Relaxed structures: ScAl3N4

Biaxial strain was applied to ScAl3N4 in the (0001) plane. Positive strain is tensile. Indices refer to the conventional cell of the ordered crystal (P3m1). The atoms and the rest of the lattice relaxed, so that the only stress is the imposed one.

ScAl3N4 (P3m1), -2% biaxial strain in the (0001) plane, relaxed in r2SCAN (VASP):
{"group": "P3m1", "cell": {"a": 3.131, "c": 10.425}, "sites": [["Al", "1a", 0, 0, 0.7514], ["Al", "1c", "2/3", "1/3", 0.514], ["Al", "1c", "2/3", "1/3", 0.9889], ["N", "1a", 0, 0, 0.457], ["N", "1a", 0, 0, 0.9334], ["N", "1c", "2/3", "1/3", 0.1692], ["N", "1c", "2/3", "1/3", 0.696], ["Sc", "1a", 0, 0, 0.2501]]}

ScAl3N4 (P3m1), -2% biaxial strain in the (0001) plane, relaxed in PBEsol (Quantum ESPRESSO):
{"group": "P3m1", "cell": {"a": 3.134, "c": 10.393}, "sites": [["Al", "1a", 0, 0, 0.7512], ["Al", "1c", "2/3", "1/3", 0.5127], ["Al", "1c", "2/3", "1/3", 0.9898], ["N", "1a", 0, 0, 0.4554], ["N", "1a", 0, 0, 0.9342], ["N", "1c", "2/3", "1/3", 0.1711], ["N", "1c", "2/3", "1/3", 0.6956], ["Sc", "1a", 0, 0, 0.2499]]}

ScAl3N4 (P3m1), -3% biaxial strain in the (0001) plane, relaxed in r2SCAN (VASP):
{"group": "P3m1", "cell": {"a": 3.099, "c": 10.489}, "sites": [["Al", "1a", 0, 0, 0.752], ["Al", "1c", "2/3", "1/3", 0.5147], ["Al", "1c", "2/3", "1/3", 0.9893], ["N", "1a", 0, 0, 0.4566], ["N", "1a", 0, 0, 0.9326], ["N", "1c", "2/3", "1/3", 0.1683], ["N", "1c", "2/3", "1/3", 0.6953], ["Sc", "1a", 0, 0, 0.2513]]}

ScAl3N4 (P3m1), -3% biaxial strain in the (0001) plane, relaxed in PBEsol (Quantum ESPRESSO):
{"group": "P3m1", "cell": {"a": 3.102, "c": 10.463}, "sites": [["Al", "1a", 0, 0, 0.7518], ["Al", "1c", "2/3", "1/3", 0.5134], ["Al", "1c", "2/3", "1/3", 0.9903], ["N", "1a", 0, 0, 0.4549], ["N", "1a", 0, 0, 0.9333], ["N", "1c", "2/3", "1/3", 0.1702], ["N", "1c", "2/3", "1/3", 0.6949], ["Sc", "1a", 0, 0, 0.2512]]}

ScAl3N4 (P3m1), -3% biaxial strain in the (0001) plane, other dimensions held, relaxed in r2SCAN (VASP):
{"group": "P3m1", "cell": {"a": 3.099, "c": 10.283}, "sites": [["Al", "1a", 0, 0, 0.7512], ["Al", "1c", "2/3", "1/3", 0.5139], ["Al", "1c", "2/3", "1/3", 0.9885], ["N", "1a", 0, 0, 0.4573], ["N", "1a", 0, 0, 0.9335], ["N", "1c", "2/3", "1/3", 0.169], ["N", "1c", "2/3", "1/3", 0.6961], ["Sc", "1a", 0, 0, 0.2505]]}

ScAl3N4 (P3m1), -3% biaxial strain in the (0001) plane, other dimensions held, relaxed in PBEsol (Quantum ESPRESSO):
{"group": "P3m1", "cell": {"a": 3.102, "c": 10.237}, "sites": [["Al", "1a", 0, 0, 0.7508], ["Al", "1c", "2/3", "1/3", 0.5125], ["Al", "1c", "2/3", "1/3", 0.9894], ["N", "1a", 0, 0, 0.4558], ["N", "1a", 0, 0, 0.9343], ["N", "1c", "2/3", "1/3", 0.1711], ["N", "1c", "2/3", "1/3", 0.6959], ["Sc", "1a", 0, 0, 0.2503]]}
